Relaxed structures: Sr2FeCoO6

In Sr2FeCoO6, every Sr atom was replaced by Ca, Ba or Pb. Each began in the structure of Sr2FeCoO6, and the atoms and the lattice relaxed within its symmetry.

Sr2FeCoO6 (Fm-3m), spin-polarized, relaxed in LDA (GPAW):
{"group": "Fm-3m", "cell": {"a": 7.474}, "sites": [["Co", "4b", 0, 0, 0.5], ["Fe", "4a", 0, 0, 0], ["O", "24e", 0, 0, 0.2493], ["Sr", "8c", 0.25, 0.25, 0.25]]}

Ca2FeCoO6 (Fm-3m), held on the lattice of Sr2FeCoO6, spin-polarized, relaxed in LDA (GPAW):
{"group": "Fm-3m", "cell": {"a": 7.474}, "sites": [["Ca", "8c", 0.25, 0.25, 0.25], ["Co", "4b", 0, 0, 0.5], ["Fe", "4a", 0, 0, 0], ["O", "24e", 0, 0, 0.2495]]}
